Computed properties of Y2ScNiCu2Al3 (Amm2)

The starting structure is a calculated one from the Open Quantum Materials Database.

Method
r2SCAN: meta-GGA DFT, gave the structure
HSE06: hybrid DFT, relaxed for itself
PBEsol: plane-wave DFT, relaxed for itself

Computing times, on virtual CPUs of a shared AMD EPYC server
Method | k-points | One run
r2SCAN | 8×5×5 | 78 s on 1 CPU
PBEsol | 8×5×5 | 53 s on 1 CPU
r2SCAN+rVV10 | 8×5×5 | 56 s on 1 CPU
HSE12s | 8×5×5 | 82 s on 4 CPUs
HSE06 | 8×5×5 | 2 min on 4 CPUs
One run is the wall time to compute the 9-atom cell from scratch, at fixed geometry with those k-points, plus any analysis of its bands, orbitals and charges, which differs between methods.

The properties listed below are for a state with no moment on Ni. The resistivity is only the part that phonons cause in a perfect, ordered crystal, by the Boltzmann equation with harmonic phonons and no thermal expansion. In tests, half of 74 compounds measured 1.1 to 2 times r2SCAN's value, or 1.2 to 2.1 times PBEsol's, in part from their defects. A quarter measured more, carbides often several times as much, and a few about a third less than was computed. The mean over directions is the inverse of the mean conductivity, and is near a polycrystal's value. HSE06 tends to make a metal's bands too wide and its moments too large, so a GGA is often nearer to measurement.

Structure
data_Y2ScNiCu2Al3
_symmetry_space_group_name_H-M 'Amm2'
_symmetry_Int_Tables_number 38
_cell_length_a 3.96
_cell_length_b 11.916
_cell_length_c 6.858
_cell_angle_alpha 90
_cell_angle_beta 90
_cell_angle_gamma 90
loop_
_atom_site_label
_atom_site_fract_x
_atom_site_fract_y
_atom_site_fract_z
Al1 0.5 0 0.0272
Al2 0.5 0.3862 0.1725
Sc1 0 0 0.388
Ni1 0 0 0.7815
Cu1 0.5 0.1584 0.2962
Y1 0 0.2056 0.0001

Stability
At 0 K, r2SCAN finds no imaginary vibration in a supercell of 108 atoms.

Properties
Property | Method and value
Formation energy (eV/atom) | r2SCAN gives −0.539, HSE06 gives −0.546, PBEsol gives −0.517
Volume per atom (Å³) | r2SCAN gives 17.98, HSE06 gives 18.20, PBEsol gives 17.56
Resistivity from phonons at 300 K (mean over directions), in μΩ cm | r2SCAN gives 33.2, PBEsol gives 38.3
Bulk modulus (GPa) | PBEsol gives 97

It has no band gap in r2SCAN. It has none in HSE12s or HSE06 either.